Relaxed structures: In4NPAs2

In In4NPAs2 at 2 GPa, every In atom was replaced by Al or Ga. Each began in the structure of In4NPAs2, and the atoms and the lattice relaxed at 2 GPa within its symmetry.

In4NPAs2 (P3m1), at 2 GPa, relaxed in TM (VASP):
{"group": "P3m1", "cell": {"a": 4.018, "c": 13.354}, "sites": [["As", "1c", "2/3", "1/3", 0.4195], ["As", "1c", "2/3", "1/3", 0.9489], ["In", "1b", "1/3", "2/3", 0.0288], ["In", "1b", "1/3", "2/3", 0.4981], ["In", "1c", "2/3", "1/3", 0.2235], ["In", "1c", "2/3", "1/3", 0.755], ["N", "1b", "1/3", "2/3", 0.1906], ["P", "1b", "1/3", "2/3", 0.6865]]}

Al4NPAs2 (P3m1), at 2 GPa, relaxed in r2SCAN (VASP):
{"group": "P3m1", "cell": {"a": 3.733, "c": 12.246}, "sites": [["Al", "1b", "1/3", "2/3", 0.0336], ["Al", "1b", "1/3", "2/3", 0.4954], ["Al", "1c", "2/3", "1/3", 0.2206], ["Al", "1c", "2/3", "1/3", 0.7554], ["As", "1c", "2/3", "1/3", 0.4184], ["As", "1c", "2/3", "1/3", 0.9538], ["N", "1b", "1/3", "2/3", 0.186], ["P", "1b", "1/3", "2/3", 0.6878]]}

Al4NPAs2 (P3m1), at 2 GPa, relaxed in PBEsol (VASP):
{"group": "P3m1", "cell": {"a": 3.729, "c": 12.272}, "sites": [["Al", "1b", "1/3", "2/3", 0.0344], ["Al", "1b", "1/3", "2/3", 0.4957], ["Al", "1c", "2/3", "1/3", 0.2196], ["Al", "1c", "2/3", "1/3", 0.7555], ["As", "1c", "2/3", "1/3", 0.4176], ["As", "1c", "2/3", "1/3", 0.9536], ["N", "1b", "1/3", "2/3", 0.187], ["P", "1b", "1/3", "2/3", 0.6876]]}

Al4NPAs2 (P3m1), at 2 GPa, relaxed in TM (VASP):
{"group": "P3m1", "cell": {"a": 3.715, "c": 12.236}, "sites": [["Al", "1b", "1/3", "2/3", 0.0347], ["Al", "1b", "1/3", "2/3", 0.4957], ["Al", "1c", "2/3", "1/3", 0.2194], ["Al", "1c", "2/3", "1/3", 0.7555], ["As", "1c", "2/3", "1/3", 0.4172], ["As", "1c", "2/3", "1/3", 0.9535], ["N", "1b", "1/3", "2/3", 0.1874], ["P", "1b", "1/3", "2/3", 0.6874]]}

Ga4NPAs2 (P3m1), at 2 GPa, relaxed in r2SCAN (VASP):
{"group": "P3m1", "cell": {"a": 3.748, "c": 12.341}, "sites": [["As", "1c", "2/3", "1/3", 0.4227], ["As", "1c", "2/3", "1/3", 0.9497], ["Ga", "1b", "1/3", "2/3", 0.0283], ["Ga", "1b", "1/3", "2/3", 0.4978], ["Ga", "1c", "2/3", "1/3", 0.2257], ["Ga", "1c", "2/3", "1/3", 0.7534], ["N", "1b", "1/3", "2/3", 0.1861], ["P", "1b", "1/3", "2/3", 0.6874]]}

Ga4NPAs2 (P3m1), at 2 GPa, relaxed in PBEsol (VASP):
{"group": "P3m1", "cell": {"a": 3.737, "c": 12.342}, "sites": [["As", "1c", "2/3", "1/3", 0.422], ["As", "1c", "2/3", "1/3", 0.9494], ["Ga", "1b", "1/3", "2/3", 0.0295], ["Ga", "1b", "1/3", "2/3", 0.4982], ["Ga", "1c", "2/3", "1/3", 0.2245], ["Ga", "1c", "2/3", "1/3", 0.7535], ["N", "1b", "1/3", "2/3", 0.1866], ["P", "1b", "1/3", "2/3", 0.6873]]}

Ga4NPAs2 (P3m1), at 2 GPa, relaxed in TM (VASP):
{"group": "P3m1", "cell": {"a": 3.733, "c": 12.358}, "sites": [["As", "1c", "2/3", "1/3", 0.4206], ["As", "1c", "2/3", "1/3", 0.9497], ["Ga", "1b", "1/3", "2/3", 0.0317], ["Ga", "1b", "1/3", "2/3", 0.4966], ["Ga", "1c", "2/3", "1/3", 0.2247], ["Ga", "1c", "2/3", "1/3", 0.7534], ["N", "1b", "1/3", "2/3", 0.1884], ["P", "1b", "1/3", "2/3", 0.6859]]}
